Relaxed structures: HfTe2

In HfTe2, a fraction x of the Hf atoms was replaced by Ti. Every composition used one cell of 6 atoms with 2 of these sites, and the atoms and the lattice relaxed.

HfTe2 (C2/m), relaxed in PBE+D3(BJ) (VASP):
{"group": "C2/m", "cell": {"a": 6.732, "b": 3.883, "c": 6.564, "beta": 90.14}, "sites": [["Hf", "2a", 0, 0, 0], ["Te", "4i", 0.1663, 0.5, 0.7272]]}

HfTe2 (C2/m), relaxed in optB88-vdW (CP2K):
{"group": "C2/m", "cell": {"a": 6.936, "b": 4.003, "c": 6.878, "beta": 90.02}, "sites": [["Hf", "2a", 0, 0, 0], ["Te", "4i", 0.1667, 0.5, 0.7437]]}

HfTiTe4 (C2/m), relaxed in PBE+D3(BJ) (VASP):
{"group": "C2/m", "cell": {"a": 14.515, "b": 3.791, "c": 6.568, "beta": 116.74}, "sites": [["Hf", "2d", 0, 0.5, 0.5], ["Te", "4i", 0.1348, 0.5, 0.2932], ["Te", "4i", 0.1375, 0, 0.8113], ["Ti", "2a", 0, 0, 0]]}

HfTiTe4 (C2/m), relaxed in optB88-vdW (CP2K):
{"group": "C2/m", "cell": {"a": 15.196, "b": 3.918, "c": 6.795, "beta": 116.42}, "sites": [["Hf", "2d", 0, 0.5, 0.5], ["Te", "4i", 0.126, 0.5, 0.2851], ["Te", "4i", 0.129, 0, 0.8024], ["Ti", "2a", 0, 0, 0]]}

TiTe2 (C2/m), relaxed in PBE+D3(BJ) (VASP):
{"group": "C2/m", "cell": {"a": 6.394, "b": 3.701, "c": 6.37, "beta": 90.0}, "sites": [["Te", "4i", 0.1665, 0.5, 0.2717], ["Ti", "2a", 0, 0, 0]]}
